Relaxed structures: MoGe2

In MoGe2, every Mo atom was replaced by Ti or V. Each began in the structure of MoGe2, and the atoms and the lattice relaxed within its symmetry.

MoGe2 (I4/mmm), relaxed in rMS-RPBEl (VASP):
{"group": "I4/mmm", "cell": {"a": 3.318, "c": 8.197}, "sites": [["Ge", "4e", 0, 0, 0.3379], ["Mo", "2a", 0, 0, 0]]}

MoGe2 (I4/mmm), relaxed in MS2 (VASP):
{"group": "I4/mmm", "cell": {"a": 3.307, "c": 8.158}, "sites": [["Ge", "4e", 0, 0, 0.338], ["Mo", "2a", 0, 0, 0]]}

TiGe2 (I4/mmm), unstable to distortion according to a learned potential, relaxed in rMS-RPBEl (VASP):
{"group": "I4/mmm", "cell": {"a": 3.354, "c": 8.58}, "sites": [["Ge", "4e", 0, 0, 0.3353], ["Ti", "2a", 0, 0, 0]]}

TiGe2 (I4/mmm), unstable to distortion according to a learned potential, relaxed in MS2 (VASP):
{"group": "I4/mmm", "cell": {"a": 3.335, "c": 8.521}, "sites": [["Ge", "4e", 0, 0, 0.3353], ["Ti", "2a", 0, 0, 0]]}

TiGe2 (I4/mmm), unstable to distortion according to a learned potential, relaxed in HSE06 (our DFT code):
{"group": "I4/mmm", "cell": {"a": 3.343, "c": 8.537}, "sites": [["Ge", "4e", 0, 0, 0.3366], ["Ti", "2a", 0, 0, 0]]}

TiGe2 (I4/mmm), unstable to distortion according to a learned potential, relaxed in HSEsol (our DFT code):
{"group": "I4/mmm", "cell": {"a": 3.288, "c": 8.576}, "sites": [["Ge", "4e", 0, 0, 0.3351], ["Ti", "2a", 0, 0, 0]]}

VGe2 (I4/mmm), relaxed in rMS-RPBEl (VASP):
{"group": "I4/mmm", "cell": {"a": 3.255, "c": 8.204}, "sites": [["Ge", "4e", 0, 0, 0.3391], ["V", "2a", 0, 0, 0]]}

VGe2 (I4/mmm), relaxed in MS2 (VASP):
{"group": "I4/mmm", "cell": {"a": 3.23, "c": 8.156}, "sites": [["Ge", "4e", 0, 0, 0.3397], ["V", "2a", 0, 0, 0]]}

VGe2 (I4/mmm), relaxed in HSEsol (our DFT code):
{"group": "I4/mmm", "cell": {"a": 3.213, "c": 8.082}, "sites": [["Ge", "4e", 0, 0, 0.3396], ["V", "2a", 0, 0, 0]]}

TiGe2 (I4/mmm), held on the lattice of MoGe2, relaxed in LDA (GPAW):
{"group": "I4/mmm", "cell": {"a": 3.273, "c": 8.137}, "sites": [["Ge", "4e", 0, 0, 0.3366], ["Ti", "2a", 0, 0, 0]]}

TiGe2 (I4/mmm), held on the lattice of MoGe2, relaxed in rMS-RPBEl (VASP):
{"group": "I4/mmm", "cell": {"a": 3.318, "c": 8.196}, "sites": [["Ge", "4e", 0, 0, 0.3365], ["Ti", "2a", 0, 0, 0]]}

TiGe2 (I4/mmm), held on the lattice of MoGe2, relaxed in MS2 (VASP):
{"group": "I4/mmm", "cell": {"a": 3.307, "c": 8.158}, "sites": [["Ge", "4e", 0, 0, 0.3367], ["Ti", "2a", 0, 0, 0]]}

TiGe2 (I4/mmm), held on the lattice of MoGe2, relaxed in HSEsol (our DFT code):
{"group": "I4/mmm", "cell": {"a": 3.28, "c": 8.103}, "sites": [["Ge", "4e", 0, 0, 0.3357], ["Ti", "2a", 0, 0, 0]]}
